Computed properties of Zr5PbSe8 (C2/m)

This crystal was derived from Sn3Se4 (R-3m) by replacing 16.7% of the Sn by Pb in an ordered pattern, then replacing Sn by Zr.

r2SCAN+rVV10: meta-GGA DFT, gave the structure
HSE06: hybrid DFT, at the r2SCAN+rVV10 geometry
rVV10: plane-wave DFT, relaxed for itself

Computing times, on virtual CPUs of a shared AMD EPYC server
Method | k-points | One run
r2SCAN+rVV10 | 7×4×7 | 1.7 min on 2 CPUs
rVV10 | 7×4×7 | 75 s on 2 CPUs
HSE06 | 7×4×7 | 68 s on 16 CPUs
One run is the wall time to compute the 14-atom cell from scratch, at fixed geometry with those k-points, plus any analysis of its bands, orbitals and charges, which differs between methods.

An atom moved by 1.8 Å as the cell relaxed, so its bonds may not be those that it was built with. The cell's proportions changed by 42% as it relaxed. HSE06 tends to make a metal's bands too wide and its moments too large, so a GGA is often nearer to measurement. The density of states is a broadened average over interpolated bands, and can be 20% or more from the value at the Fermi level itself.

Formation energy (eV/atom): r2SCAN+rVV10 gives −1.302, rVV10 gives −1.070
Volume per atom (Å³): r2SCAN+rVV10 gives 23.59, rVV10 gives 24.42
Density of states within 0.4 eV of E_F (states/eV per atom): r2SCAN+rVV10 gives 0.50, HSE06 gives 0.41, rVV10 gives 0.57

It has no band gap in r2SCAN+rVV10, and the states at the Fermi level are mainly Zr d. It has none in HSE06 either.

data_Zr5PbSe8
_symmetry_space_group_name_H-M 'C2/m'
_symmetry_Int_Tables_number 12
_cell_length_a 27.982
_cell_length_b 3.668
_cell_length_c 6.458
_cell_angle_alpha 90
_cell_angle_beta 94.84
_cell_angle_gamma 90
loop_
_atom_site_label
_atom_site_fract_x
_atom_site_fract_y
_atom_site_fract_z
Se1 0.1955 0 0.3999
Se2 0.3062 0 0.097
Se3 0.0732 0 0.6756
Se4 0.5772 0 0.2061
Pb1 0 0 0
Zr1 0 0.5 0.5
Zr2 0.3616 0 0.4512
Zr3 0.137 0 0.0531